Relaxed structures from a DFT study of interstitial B in BeO (P63mc)

They can include metastable forms and reference structures, such as a clean host or a free molecule. Learned potentials proposed many of the starting structures, and made any amorphous part.

A periodic cell (BBe52O52, charge +3), relaxed in r2SCAN:
105
Lattice="6.7271 6.991 0 -2.6908 9.3213 0 4.0363 2.3303 8.741" pbc="T T T"
Be 1.378 3.847 0.005
Be 0.009 6.197 0.003
Be 2.714 6.188 0.014
O 1.354 3.86 1.65
O 4.043 3.871 1.643
O 0.01 6.201 1.639
O 5.385 6.204 1.638
O -1.332 8.515 1.611
O 1.341 8.535 1.634
O 4.04 8.538 1.646
O 0.027 10.86 1.61
O 2.698 10.864 1.625
O 5.384 10.876 1.625
O 4.041 13.2 1.624
O 2.701 6.196 1.653
O 6.737 8.529 1.935
Be 5.297 7.705 2.046
Be 2.66 7.742 2.142
Be -1.207 10.009 2.059
Be 4.023 10.106 2.127
Be 6.726 10.194 2.053
Be 5.38 12.454 2.137
Be 2.719 3.093 2.166
Be 1.357 5.43 2.174
Be 4.037 5.41 2.176
Be 0.013 7.741 2.168
Be 1.369 10.086 2.16
Be 2.697 12.421 2.157
Be 4.042 14.737 2.156
B 6.796 8.501 3.471
O 2.696 3.097 3.824
O 1.338 5.392 3.829
O 4.061 5.452 3.836
O 2.665 7.741 3.8
O -0.016 7.77 3.819
O 8.016 7.796 3.764
O 6.707 9.944 3.848
O 1.327 10.09 3.817
O 4.035 10.088 3.803
O 2.697 12.421 3.821
O 5.389 12.439 3.795
O 4.039 14.76 3.816
O 5.501 7.86 3.868
Be 3.879 8.553 4.267
Be 2.654 10.885 4.35
Be 5.297 10.98 4.274
Be 4.03 13.207 4.342
Be 1.399 3.868 4.392
Be 4.053 3.88 4.353
Be 2.688 6.183 4.353
Be 5.415 6.161 4.393
Be 1.313 8.539 4.352
Be 0.02 10.896 4.371
Be 6.743 13.205 4.353
Be 5.368 15.494 4.374
Be 5.654 9.121 5.248
O 4.157 8.554 5.923
O 5.422 10.741 5.92
O 4.053 3.867 6.025
O 2.711 6.208 6.002
O 5.402 6.182 6.022
O 1.371 8.529 5.994
O 9.411 8.526 5.999
O 2.705 10.854 5.996
O 8.093 10.858 6.023
O 4.064 13.17 5.991
O 6.738 13.182 5.996
O 5.388 15.53 5.996
O 6.699 8.543 6.173
Be 2.703 3.076 6.524
Be 4.042 5.427 6.523
Be 2.677 7.736 6.537
Be 1.345 10.076 6.534
Be 2.722 12.404 6.512
Be 5.41 12.445 6.537
Be 8.088 12.429 6.543
Be 6.739 14.747 6.54
Be 8.085 7.743 6.556
Be 4 10.108 6.579
Be 4.071 14.725 6.55
Be 5.423 7.629 6.691
Be 6.84 10.115 6.678
O 4.049 5.409 8.209
O 6.744 5.417 8.188
O 8.088 7.749 8.203
O 2.715 7.763 8.166
O 4.053 10.076 8.176
O 6.749 10.1 8.247
O 9.435 10.085 8.209
O 2.705 12.409 8.191
O 5.398 12.397 8.159
O 8.091 12.42 8.189
O 6.739 14.743 8.18
O 8.081 17.075 8.175
O 5.385 7.727 8.251
Be 4.055 3.859 8.439
Be 9.43 8.504 8.714
Be 2.694 10.836 8.705
Be 5.387 10.867 8.74
Be 8.083 10.887 8.733
Be 4.072 13.195 8.699
Be 6.737 13.198 8.712
Be 9.418 13.209 8.697
Be 5.401 15.518 8.73
Be 8.075 15.524 8.711

A periodic cell (BBe52O52, charge +1), relaxed in r2SCAN:
105
Lattice="6.7271 6.991 0 -2.6908 9.3213 0 4.0363 2.3303 8.741" pbc="T T T"
B 6.7 6.965 1.191
O 1.337 3.87 1.648
O 4.057 3.912 1.648
O -0.014 6.226 1.645
O 2.707 6.22 1.647
O 1.313 8.548 1.649
O 4.025 8.544 1.647
O 5.39 10.845 1.644
O 0.003 10.886 1.644
O 2.691 10.875 1.643
O 4.044 13.197 1.646
O 5.495 6.281 1.829
O 6.72 8.406 1.762
O -1.468 8.61 1.782
Be 2.706 3.13 2.172
Be 1.346 5.443 2.169
Be 4.006 5.43 2.202
Be 0.023 7.744 2.197
Be 2.668 7.771 2.179
Be 1.357 10.102 2.175
Be 4.025 10.105 2.18
Be 6.727 10.136 2.199
Be 2.689 12.416 2.175
Be 5.392 12.401 2.177
Be 5.239 7.849 2.38
Be -1.217 10.178 2.354
Be 4.038 14.596 2.378
O 2.694 3.116 3.815
O 1.345 5.446 3.811
O 4.043 5.45 3.829
O -0.016 7.765 3.822
O 2.693 7.767 3.823
O 1.344 10.095 3.818
O 4.036 10.091 3.825
O 6.721 10.086 3.823
O 2.701 12.431 3.818
O 5.387 12.414 3.821
O 5.36 7.787 3.939
O 8.087 7.783 3.913
O 4.042 14.738 3.931
Be 1.334 3.898 4.341
Be 4.043 3.892 4.344
Be 1.343 8.528 4.344
Be 2.696 10.873 4.341
Be 2.686 6.215 4.371
Be 5.369 6.21 4.435
Be 4.001 8.563 4.428
Be 6.728 8.562 4.435
Be 0.027 10.896 4.385
Be 5.375 10.868 4.375
Be 4.055 13.173 4.4
Be 6.726 13.197 4.367
Be 5.398 15.534 4.428
O 4.041 3.894 5.971
O 2.695 6.204 6.015
O 1.348 8.501 5.964
O 9.428 8.554 5.996
O 2.697 10.876 5.971
O 5.37 10.873 6.019
O 8.035 10.894 5.962
O 4.07 13.215 6.003
O 6.726 13.204 6.007
O 5.38 6.215 6.058
O 4.024 8.552 6.053
O 6.731 8.552 6.058
O 5.395 15.548 6.05
Be 2.658 3.142 6.443
Be 1.357 10.051 6.439
Be 2.719 12.447 6.458
Be 8.066 12.43 6.539
Be 4.035 5.426 6.565
Be 2.688 7.75 6.556
Be 5.378 7.774 6.585
Be 8.091 7.784 6.575
Be 4.023 10.109 6.566
Be 6.715 10.111 6.558
Be 5.391 12.426 6.553
Be 6.735 14.749 6.552
Be 4.049 14.765 6.569
O 9.314 10.171 8.036
O 8.085 16.957 8.028
O 2.782 12.49 8.058
O 4.042 5.383 8.221
O 6.752 5.467 8.216
O 2.702 7.73 8.206
O 5.384 7.772 8.226
O 8.132 7.812 8.23
O 3.981 10.124 8.223
O 6.693 10.11 8.207
O 5.391 12.432 8.203
O 8.061 12.434 8.194
O 6.73 14.744 8.202
Be 9.587 8.639 8.521
Be 4.028 3.727 8.566
Be 2.537 10.954 8.552
Be 5.376 6.201 8.727
Be 4.021 8.557 8.726
Be 6.749 8.556 8.728
Be 5.341 10.882 8.727
Be 8.037 10.89 8.697
Be 4.062 13.23 8.697
Be 6.727 13.203 8.726
Be 9.428 13.167 8.722
Be 8.083 15.496 8.696
Be 5.414 15.57 8.726

A periodic cell (BBe52O52, charge -1), relaxed in r2SCAN:
105
Lattice="6.7271 6.991 0 -2.6908 9.3213 0 4.0363 2.3303 8.741" pbc="T T T"
Be 4.036 8.528 0.017
Be -1.316 8.569 0.005
Be 0 10.831 0.009
Be 2.709 10.868 0.014
Be 5.395 10.88 0.017
Be 1.34 13.196 0.007
Be 4.041 13.233 0.009
B 7.032 8.385 1.47
O 3.78 8.495 1.647
O 5.3 11.126 1.644
O 1.299 3.855 1.66
O 4.021 3.885 1.656
O 0.017 6.216 1.657
O 2.659 6.172 1.656
O 5.348 6.27 1.658
O -1.286 8.466 1.666
O 1.301 8.526 1.657
O 0.124 10.852 1.665
O 2.717 10.888 1.654
O 3.992 13.293 1.655
O 5.875 9.034 1.772
Be 2.668 3.057 2.189
Be 1.334 5.411 2.183
Be 4.02 5.427 2.179
Be 0.011 7.737 2.196
Be 2.578 7.723 2.198
Be 1.408 10.082 2.181
Be 4.074 10.09 2.153
Be 2.691 12.44 2.176
Be 5.34 12.558 2.194
Be 4.034 14.841 2.19
Be 5.114 7.782 2.276
Be 6.585 10.316 2.282
Be -1.153 9.997 2.35
O 2.696 3.088 3.847
O 1.353 5.422 3.838
O 4.036 5.427 3.834
O 1.385 10.076 3.837
O 4.064 10.085 3.822
O 2.704 12.425 3.829
O 5.39 12.457 3.848
O 4.047 14.781 3.844
O 0.019 7.738 3.861
O 2.673 7.746 3.857
O 5.346 7.741 3.882
O 6.729 10.138 3.885
O 8.183 7.702 3.975
Be 6.77 8.517 4.286
Be 2.72 10.851 4.338
Be 1.355 3.876 4.386
Be 4.042 3.873 4.356
Be 2.689 6.203 4.376
Be 5.387 6.204 4.384
Be 1.349 8.533 4.391
Be 4.029 8.541 4.393
Be 0.054 10.856 4.412
Be 5.375 10.888 4.394
Be 4.051 13.225 4.353
Be 6.743 13.192 4.392
Be 5.412 15.502 4.43
O 4.053 3.875 5.996
O 2.69 6.211 6.012
O 5.4 6.201 6.018
O 1.35 8.539 6.035
O 4.041 8.531 6.029
O 6.742 8.531 6.014
O 9.452 8.539 6.039
O 2.71 10.834 5.965
O 5.381 10.875 6.03
O 8.081 10.874 6.019
O 4.078 13.216 5.975
O 6.752 13.199 6.038
O 5.396 15.508 6.065
Be 2.756 12.39 6.442
Be 2.69 3.098 6.542
Be 4.042 5.446 6.53
Be 6.734 10.078 6.547
Be 2.696 7.763 6.569
Be 5.401 7.757 6.552
Be 8.086 7.762 6.559
Be 1.368 10.098 6.567
Be 4.044 10.084 6.56
Be 5.4 12.426 6.564
Be 8.089 12.416 6.578
Be 4.045 14.742 6.573
Be 6.743 14.75 6.588
O 2.841 12.341 7.992
O 4.038 5.458 8.132
O 9.402 10.089 8.143
O 6.727 5.41 8.22
O 5.389 7.745 8.207
O 2.692 7.786 8.2
O 8.079 7.76 8.216
O 4.057 10.07 8.196
O 6.719 10.075 8.187
O 5.423 12.414 8.204
O 8.087 12.421 8.225
O 6.739 14.758 8.228
O 8.089 17.11 8.212
Be 4.178 3.807 8.492
Be 5.359 6.168 8.74
Be 4.047 8.536 8.739
Be 6.724 8.53 8.736
Be 9.431 8.584 8.738
Be 5.386 10.858 8.74

A periodic cell (BBe52O52, charge -3), relaxed in r2SCAN:
105
Lattice="6.7271 6.991 0 -2.6908 9.3213 0 4.0363 2.3303 8.741" pbc="T T T"
Be 1.4 3.904 0.003
Be 0.019 6.183 0.029
Be 2.723 6.228 0.007
Be 1.397 8.52 0.024
Be 0.023 10.848 0.002
Be 2.736 10.844 0.019
Be 1.367 13.165 0.028
Be 4.084 13.155 0.03
Be 4.274 8.546 0.135
Be 5.495 10.63 0.144
O 5.631 9.152 0.719
O -1.315 8.466 1.625
O 0.088 10.847 1.631
O 1.407 3.981 1.668
O 5.299 6.101 1.661
O 0.016 6.236 1.697
O 2.685 6.202 1.695
O 1.319 8.529 1.681
B 6.579 8.618 1.746
O 2.731 10.852 1.676
O 1.343 13.15 1.678
O 4.023 13.225 1.681
O 3.874 8.464 1.831
O 5.383 11.05 1.817
Be -1.364 10.089 2.019
Be 2.654 3.062 2.18
Be 4 5.374 2.202
Be 1.359 5.465 2.21
Be -0.006 7.771 2.201
Be 1.38 10.077 2.19
Be 4.111 10.053 2.24
Be 2.708 12.402 2.196
Be 4.014 14.799 2.174
Be 5.234 7.625 2.316
Be 2.618 7.733 2.257
Be 6.779 10.279 2.323
Be 5.373 12.509 2.252
Be 6.639 8.584 3.561
O 2.678 3.084 3.842
O 8.08 7.741 3.773
O 1.36 10.078 3.843
O 4.026 14.764 3.836
O 4.016 5.395 3.862
O 1.347 5.453 3.871
O 2.637 7.744 3.914
O -0.012 7.774 3.864
O 4.05 10.09 3.908
O 2.702 12.413 3.852
O 5.376 12.484 3.908
O 5.253 7.687 3.954
O 6.734 10.232 3.962
Be -0.046 10.835 4.334
Be 4.027 3.849 4.37
Be 1.348 3.889 4.434
Be 2.684 6.203 4.412
Be 5.38 6.199 4.409
Be 1.328 8.534 4.411
Be 4.012 8.524 4.439
Be 2.698 10.85 4.381
Be 5.39 10.895 4.441
Be 4.038 13.227 4.391
Be 6.73 13.219 4.412
Be 5.357 15.573 4.364
O 4.057 3.852 5.996
O 2.714 6.2 6.034
O 5.44 6.202 6.006
O 2.695 10.843 6.02
O 8.107 10.876 6.045
O 4.051 13.203 6.026
O 6.739 13.203 6.045
O 5.394 15.516 6.026
O 6.737 17.793 5.957
O 1.353 8.517 6.055
O 4.031 8.535 6.079
O 5.38 10.88 6.081
O 6.751 8.547 6.187
Be 2.692 3.027 6.517
Be 4.096 5.446 6.527
Be 2.712 12.401 6.533
Be 2.715 7.732 6.631
Be 5.44 7.784 6.565
Be 8.049 7.767 6.561
Be 1.342 10.071 6.565
Be 4.054 10.079 6.595
Be 6.767 10.059 6.61
Be 5.4 12.417 6.589
Be 8.099 12.411 6.596
Be 6.733 14.749 6.585
Be 4.056 14.754 6.572
O 9.415 9.844 8.04
O 4.24 5.535 8.051
O 2.78 12.362 8.122
O 6.779 5.411 8.217
O 8.077 7.686 8.24
O 5.417 7.788 8.244
O 4.068 10.072 8.227
O 5.416 12.414 8.224
O 8.052 12.448 8.178
O 6.75 14.737 8.233
O 8.104 17.024 8.21
O 2.725 7.747 8.251
O 6.764 10.102 8.267
Be 4.117 3.843 8.69
Be 9.423 8.466 8.738
Be 2.709 10.844 8.736

A periodic cell (BBe52O52, charge -2, atomic moments summing to 0.7 μB), relaxed in r2SCAN:
105
Lattice="6.7271 6.991 0 -2.6908 9.3213 0 4.0363 2.3303 8.741" pbc="T T T"
Be 0.019 6.177 0.027
Be 2.725 6.218 0.005
Be 1.395 8.518 0.024
Be 2.735 10.844 0.021
Be 1.368 13.172 0.023
Be 4.077 13.158 0.026
Be 4.239 8.542 0.113
Be 5.482 10.66 0.128
O 5.729 9.094 0.784
O -1.313 8.463 1.632
O 0.087 10.853 1.636
O 1.352 3.921 1.669
O 4.031 3.852 1.675
O 0.01 6.217 1.694
O 2.68 6.197 1.69
O 5.324 6.182 1.663
O 1.314 8.529 1.681
O 2.719 10.867 1.678
O 4.014 13.237 1.678
O 3.863 8.503 1.813
B 6.649 8.59 1.75
O 5.342 11.037 1.806
Be -1.278 10.041 2.055
Be 2.665 3.072 2.184
Be 1.352 5.444 2.206
Be 4.01 5.398 2.197
Be -0.001 7.752 2.206
Be 1.382 10.08 2.195
Be 2.699 12.417 2.199
Be 4.018 14.795 2.18
Be 2.607 7.738 2.252
Be 5.159 7.685 2.336
Be 4.056 10.087 2.258
Be 5.356 12.511 2.252
Be 6.693 10.316 2.357
Be 6.661 8.582 3.648
O 2.678 3.087 3.838
O 8.095 7.734 3.786
O 1.361 10.076 3.843
O 4.029 14.768 3.835
O 1.349 5.444 3.863
O 4.026 5.409 3.852
O 2.644 7.746 3.905
O 5.268 7.705 3.936
O -0.005 7.761 3.864
O 4.042 10.091 3.913
O 2.7 12.415 3.85
O 5.374 12.474 3.905
O 6.726 10.221 3.956
Be -0.029 10.836 4.343
Be 1.353 3.892 4.431
Be 4.032 3.858 4.362
Be 2.685 6.204 4.404
Be 5.387 6.2 4.405
Be 1.33 8.531 4.413
Be 2.691 10.855 4.39
Be 4.038 13.225 4.39
Be 6.733 13.209 4.415
Be 5.369 15.557 4.375
Be 4.005 8.53 4.451
Be 5.376 10.897 4.456
O 4.062 3.855 5.988
O 2.709 6.199 6.028
O 5.439 6.206 6.002
O 2.698 10.844 6.024
O 8.103 10.875 6.041
O 4.057 13.201 6.025
O 5.399 15.512 6.029
O 6.739 17.797 5.962
O 1.356 8.515 6.057
O 4.033 8.528 6.08
O 5.38 10.875 6.085
O 6.747 13.193 6.053
O 6.752 8.545 6.173
Be 2.695 3.032 6.49
Be 4.091 5.449 6.503
Be 2.722 12.399 6.526
Be 2.711 7.729 6.628
Be 5.442 7.781 6.566
Be 8.053 7.764 6.554
Be 1.347 10.068 6.563
Be 4.052 10.073 6.597
Be 6.766 10.057 6.605
Be 5.403 12.415 6.591
Be 8.104 12.406 6.599
Be 6.738 14.743 6.585
Be 4.059 14.753 6.568
O 4.211 5.514 8.04
O 9.431 9.876 8.026
O 2.776 12.365 8.125
O 6.774 5.413 8.217
O 8.09 7.699 8.237
O 5.416 7.774 8.246
O 4.07 10.066 8.229
O 5.42 12.41 8.227
O 8.083 12.422 8.212
O 6.751 14.732 8.234
O 8.104 17.031 8.211
O 2.721 7.73 8.258
O 6.777 10.1 8.27
Be 4.081 3.836 8.581
Be 5.425 6.219 8.73
Be 9.429 8.481 8.724
Be 2.715 10.84 8.733
Be 4.064 13.18 8.737

A periodic cell (BBe52O52, atomic moments summing to 0.8 μB), relaxed in r2SCAN:
105
Lattice="6.7271 6.991 0 -2.6908 9.3213 0 4.0363 2.3303 8.741" pbc="T T T"
Be 2.712 10.874 0.004
Be 5.386 10.888 0
Be 1.346 13.199 0.002
Be 4.034 13.222 0
B 7.017 8.382 1.393
O -1.278 8.444 1.644
O 1.324 8.528 1.647
O 3.885 8.526 1.639
O 0.134 10.858 1.644
O 5.328 11.016 1.643
O 1.31 3.849 1.67
O 4.028 3.887 1.653
O 0.021 6.191 1.652
O 2.681 6.191 1.653
O 5.365 6.265 1.668
O 2.722 10.887 1.652
O 4.007 13.257 1.65
O 6.112 8.897 2.143
Be 2.692 3.077 2.19
Be 1.355 5.425 2.19
Be 4.024 5.419 2.188
Be 0.03 7.71 2.191
Be 2.618 7.749 2.185
Be -1.063 9.938 2.231
Be 1.423 10.084 2.181
Be 4.047 10.103 2.175
Be 2.692 12.437 2.179
Be 5.347 12.506 2.18
Be 4.038 14.796 2.189
Be 5.098 7.728 2.34
Be 6.625 10.359 2.344
O 2.691 3.097 3.841
O 1.355 5.442 3.839
O 4.031 5.418 3.84
O 0.003 7.76 3.845
O 2.67 7.762 3.844
O 1.36 10.083 3.829
O 4.059 10.087 3.834
O 2.699 12.424 3.831
O 5.38 12.453 3.834
O 4.034 14.773 3.834
O 5.298 7.709 3.949
O 8.107 7.745 3.85
O 6.737 10.196 3.951
Be 6.714 8.55 4.34
Be 2.704 10.856 4.346
Be 1.364 3.907 4.409
Be 4.038 3.868 4.358
Be 2.69 6.216 4.371
Be 5.373 6.185 4.407
Be 1.339 8.539 4.383
Be 4.004 8.542 4.422
Be 0.015 10.867 4.379
Be 5.366 10.907 4.418
Be 4.047 13.223 4.353
Be 6.733 13.205 4.381
Be 5.381 15.525 4.394
O 4.047 3.873 6.011
O 2.691 6.219 6.011
O 5.393 6.193 6.034
O 1.343 8.543 6.028
O 4.028 8.542 6.048
O 6.73 8.54 6.015
O 9.425 8.533 6.013
O 2.7 10.842 5.975
O 5.37 10.882 6.044
O 8.087 10.887 6.034
O 4.07 13.214 5.981
O 6.743 13.203 6.026
O 5.385 15.527 6.036
Be 2.677 3.09 6.521
Be 4.036 5.454 6.522
Be 6.729 10.094 6.547
Be 2.753 12.392 6.454
Be 2.687 7.769 6.567
Be 5.388 7.756 6.555
Be 8.073 7.763 6.554
Be 1.353 10.097 6.55
Be 4.038 10.089 6.567
Be 5.398 12.431 6.561
Be 8.084 12.43 6.569
Be 4.042 14.746 6.563
Be 6.732 14.756 6.565
O 2.815 12.358 8.03
O 4.033 5.457 8.144
O 9.401 10.081 8.143
O 6.73 5.419 8.216
O 5.39 7.747 8.211
O 2.687 7.778 8.204
O 8.078 7.76 8.21
O 4.057 10.073 8.202
O 6.728 10.079 8.192
O 5.422 12.419 8.202
O 8.089 12.425 8.216
O 6.733 14.759 8.212
O 8.078 17.104 8.205
Be 4.122 3.831 8.385
Be 5.369 6.187 8.736
Be 4.046 8.531 8.736
Be 6.729 8.532 8.734
Be 9.421 8.565 8.736
Be 2.722 10.865 8.717
Be 5.393 10.861 8.73
Be 8.066 10.863 8.732
Be 4.067 13.177 8.719

A periodic cell (BBe52O52, charge +2, atomic moments summing to 0.7 μB), relaxed in r2SCAN:
105
Lattice="6.7271 6.991 0 -2.6908 9.3213 0 4.0363 2.3303 8.741" pbc="T T T"
B 6.722 6.991 1.263
O 1.341 3.87 1.661
O 4.055 3.908 1.66
O -0.011 6.224 1.657
O 2.705 6.219 1.659
O 5.509 6.29 1.703
O 6.727 8.396 1.697
O 1.316 8.546 1.659
O -1.477 8.62 1.694
O 4.015 8.552 1.662
O 5.393 10.848 1.657
O 0.018 10.889 1.662
O 2.691 10.875 1.655
O 4.042 13.184 1.662
Be 2.709 3.128 2.195
Be 1.345 5.44 2.19
Be 3.958 5.4 2.225
Be 0.077 7.715 2.226
Be 2.665 7.773 2.197
Be 1.371 10.1 2.197
Be 4.021 10.117 2.198
Be 6.73 10.19 2.226
Be 2.685 12.405 2.197
Be 5.392 12.401 2.197
Be 5.215 7.866 2.361
Be -1.181 10.193 2.355
Be 4.036 14.568 2.356
O 2.697 3.113 3.837
O 1.346 5.44 3.829
O 4.047 5.448 3.83
O -0.013 7.768 3.828
O 2.687 7.769 3.837
O 1.345 10.098 3.841
O 4.036 10.094 3.841
O 6.728 10.086 3.828
O 2.696 12.429 3.84
O 5.385 12.418 3.837
O 5.364 7.779 3.9
O 8.09 7.779 3.894
O 4.038 14.74 3.894
Be 1.346 3.894 4.373
Be 4.044 3.887 4.372
Be 2.682 6.22 4.383
Be 5.372 6.211 4.425
Be 1.345 8.54 4.376
Be 4.002 8.561 4.425
Be 6.726 8.56 4.425
Be 0.031 10.894 4.408
Be 2.695 10.873 4.369
Be 5.376 10.871 4.386
Be 4.047 13.171 4.412
Be 6.726 13.194 4.384
Be 5.394 15.528 4.423
O 4.04 3.894 6.011
O 2.691 6.212 6.022
O 5.384 6.215 6.044
O 1.343 8.527 6.006
O 4.027 8.545 6.046
O 6.725 8.55 6.044
O 9.422 8.549 6.029
O 2.695 10.873 6.013
O 5.381 10.874 6.024
O 8.058 10.883 6.003
O 4.053 13.206 6.024
O 6.726 13.205 6.021
O 5.387 15.536 6.04
Be 2.67 3.129 6.493
Be 4.034 5.451 6.546
Be 1.352 10.069 6.495
Be 4.046 10.095 6.547
Be 2.711 12.438 6.496
Be 2.685 7.758 6.564
Be 5.378 7.771 6.578
Be 8.065 7.765 6.552
Be 6.722 10.107 6.564
Be 5.392 12.426 6.564
Be 8.067 12.432 6.554
Be 6.73 14.748 6.565
Be 4.043 14.758 6.572
O 9.376 10.127 8.136
O 2.731 12.452 8.14
O 8.076 17.038 8.139
O 4.04 5.427 8.211
O 6.738 5.446 8.222
O 2.692 7.753 8.217
O 5.382 7.768 8.225
O 8.082 7.779 8.214
O 4.026 10.102 8.213
O 6.716 10.104 8.217
O 5.386 12.429 8.217
O 8.07 12.429 8.21
O 6.729 14.754 8.217
Be 4.036 3.873 8.538
Be 9.433 8.555 8.53
Be 2.68 10.88 8.539
Be 5.389 6.214 8.738
Be 4.03 8.539 8.735
Be 6.725 8.554 8.738
Be 5.375 10.881 8.735
Be 8.047 10.89 8.721
Be 4.061 13.22 8.721
Be 6.729 13.204 8.736
Be 9.415 13.194 8.734
Be 5.394 15.54 8.736
Be 8.075 15.505 8.722

A periodic cell (BBe52O52, charge +3), relaxed in r2SCAN:
105
Lattice="6.7271 6.991 0 -2.6908 9.3213 0 4.0363 2.3303 8.741" pbc="T T T"
Be -0.013 1.573 0.031
Be 1.308 3.892 0.039
Be -0.029 6.219 0.042
Be 2.62 6.244 0.044
Be 5.382 6.254 0.04
Be 1.327 8.551 0.038
Be 4.025 8.556 0.041
Be -0.011 10.881 0.026
Be 5.364 10.876 0.045
Be 1.321 13.173 0.043
Be -1.347 8.555 0.051
Be 2.68 10.848 0.067
Be 4.029 13.189 0.071
O 1.316 3.901 1.678
O 4.021 3.903 1.659
O -0.025 6.229 1.696
O 2.674 6.212 1.661
O 5.343 6.22 1.655
O 1.333 8.547 1.71
O 4.033 8.548 1.68
O -1.369 8.55 1.719
O 6.711 8.551 1.682
O -0.015 10.894 1.698
O 2.666 10.863 1.708
O 5.363 10.884 1.694
O 4.01 13.197 1.691
Be -1.373 10.124 2.14
Be 2.665 3.164 2.169
Be 1.318 5.449 2.217
Be 4.009 5.444 2.215
Be -0.009 7.765 2.165
Be 2.713 7.757 2.178
Be 5.369 7.778 2.212
Be 1.331 10.102 2.174
Be 4.028 10.099 2.227
Be 6.703 10.11 2.215
Be 2.667 12.42 2.221
Be 5.36 12.426 2.229
Be 3.968 14.735 2.165
O 2.67 3.173 3.841
O 2.731 7.745 3.842
O 3.962 14.733 3.834
O 4.015 5.44 3.863
O 1.312 5.47 3.876
O -0.03 7.84 3.928
O 5.398 7.769 3.883
O 8.081 7.761 3.868
O 1.268 10.079 3.928
O 4.009 10.096 3.885
O 6.715 10.092 3.888
O 2.657 12.414 3.876
O 5.361 12.438 3.885
Be -0.04 11.011 4.135
Be 5.241 15.498 4.071
Be 1.467 8.475 4.242
Be 1.307 3.922 4.397
Be 4.035 3.908 4.403
Be 2.683 6.194 4.401
Be 5.333 6.217 4.403
Be 4.059 8.552 4.402
Be 6.711 8.557 4.382
Be 2.692 10.888 4.426
Be 5.36 10.876 4.409
Be 4.003 13.181 4.404
Be 6.693 13.191 4.428
Be 6.729 16.284 5.315
O 2.664 6.226 6.05
O 1.259 8.588 6.026
O 4.008 3.868 6.055
O 5.369 6.216 6.054
O 9.3 8.423 6.08
O 4.03 8.545 6.057
O 6.817 8.484 6.113
O 2.672 10.879 6.077
O 5.379 10.862 6.067
O 8.058 10.876 6.051
O 4.026 13.223 6.059
O 6.701 13.212 6.074
O 5.417 15.695 6.098
Be 2.665 3.183 6.608
Be 4.008 5.438 6.593
Be 2.724 7.74 6.606
Be 5.334 7.74 6.62
Be 4.044 10.098 6.61
Be 6.723 10.144 6.624
Be 2.678 12.444 6.608
Be 5.355 12.417 6.608
Be 8.064 12.428 6.609
Be 3.958 14.735 6.608
B 7.991 7.808 6.668
Be 1.443 10.132 6.716
Be 6.74 14.643 6.718
O 8.04 7.782 8.126
O 4.016 5.443 8.23
O 6.713 5.449 8.229
O 2.663 7.777 8.227
O 5.355 7.774 8.24
O 6.71 10.105 8.249
O 9.406 10.099 8.22
O 8.057 12.43 8.247
O 4.018 10.105 8.258
O 2.678 12.433 8.256
O 5.366 12.43 8.255
O 6.71 14.751 8.271
O 8.057 17.09 8.275

A periodic cell (BBe52O52, charge +2, atomic moments summing to 0.8 μB), relaxed in r2SCAN:
105
Lattice="6.7271 6.991 0 -2.6908 9.3213 0 4.0363 2.3303 8.741" pbc="T T T"
Be 1.367 3.829 0.008
Be 0.001 6.198 0.014
Be 2.72 6.184 0.015
Be 1.351 8.545 0.017
Be 4.072 8.561 0.004
O 1.364 3.861 1.625
O 4.043 3.857 1.641
O 0.002 6.216 1.641
O 2.702 6.197 1.649
O 5.394 6.19 1.608
O -1.347 8.543 1.629
O 1.336 8.54 1.643
O 4.046 8.543 1.627
O 6.73 8.534 1.553
O -0.006 10.856 1.624
O 2.688 10.858 1.616
O 5.383 10.878 1.589
O 4.043 13.193 1.613
Be 5.384 7.736 2.016
Be 6.734 10.1 2.011
Be 2.68 7.751 2.134
Be -1.355 10.094 2.079
Be 4.033 10.101 2.11
Be 5.385 12.436 2.127
Be 4.04 14.739 2.147
Be 2.704 3.088 2.16
Be 1.352 5.424 2.155
Be 4.049 5.414 2.153
Be -0.006 7.768 2.172
Be 1.339 10.091 2.161
Be 2.698 12.413 2.15
O 5.429 7.772 3.676
O 6.729 10.039 3.671
O 2.694 3.099 3.817
O 1.343 5.415 3.813
O 4.056 5.437 3.813
O -0.022 7.788 3.822
O 2.683 7.753 3.796
O 7.9 7.857 3.822
O 1.309 10.097 3.816
O 4.041 10.086 3.784
O 2.701 12.41 3.807
O 5.394 12.422 3.79
O 4.04 14.742 3.81
B 6.635 8.586 4.039
Be 3.982 8.522 4.205
Be 5.366 10.918 4.209
Be 1.386 3.882 4.338
Be 4.054 3.872 4.337
Be 2.698 6.193 4.333
Be 5.403 6.162 4.338
Be 1.329 8.545 4.342
Be 2.67 10.87 4.331
Be 4.038 13.186 4.333
Be 6.736 13.209 4.338
Be -0.015 10.898 4.367
Be 5.348 15.519 4.368
Be 5.633 9.168 5.563
O 4.191 8.544 5.942
O 5.45 10.729 5.944
O 4.058 3.86 5.989
O 2.721 6.211 5.984
O 5.413 6.18 5.997
O 1.381 8.528 5.988
O 9.41 8.521 6
O 2.705 10.849 5.985
O 8.1 10.86 5.996
O 4.071 13.16 5.984
O 6.74 13.181 5.987
O 5.391 15.53 6
O 6.726 8.537 6.395
Be 2.727 3.082 6.53
Be 4.048 5.4 6.521
Be 2.689 7.735 6.524
Be 1.348 10.077 6.53
Be 2.709 12.412 6.521
Be 5.413 12.434 6.53
Be 8.101 12.434 6.522
Be 4.074 14.712 6.54
Be 6.746 14.743 6.531
Be 8.113 7.727 6.609
Be 3.971 10.125 6.598
Be 5.428 7.567 6.743
Be 6.913 10.145 6.745
O 2.718 7.768 8.15
O 4.052 5.419 8.165
O 6.745 5.407 8.18
O 8.111 7.724 8.238
O 4.053 10.081 8.185
O 9.423 10.077 8.172
O 2.711 12.403 8.161
O 5.398 12.397 8.157
O 8.093 12.421 8.165
O 6.745 14.735 8.172
O 8.092 17.072 8.168
O 5.368 7.713 8.285
O 6.756 10.126 8.288
Be 4.053 3.859 8.656
Be 9.44 8.511 8.714
Be 2.69 10.861 8.719
Be 4.051 13.18 8.705
Be 6.74 13.191 8.707
Be 9.431 13.205 8.68
Be 5.405 15.501 8.739
Be 8.08 15.522 8.704
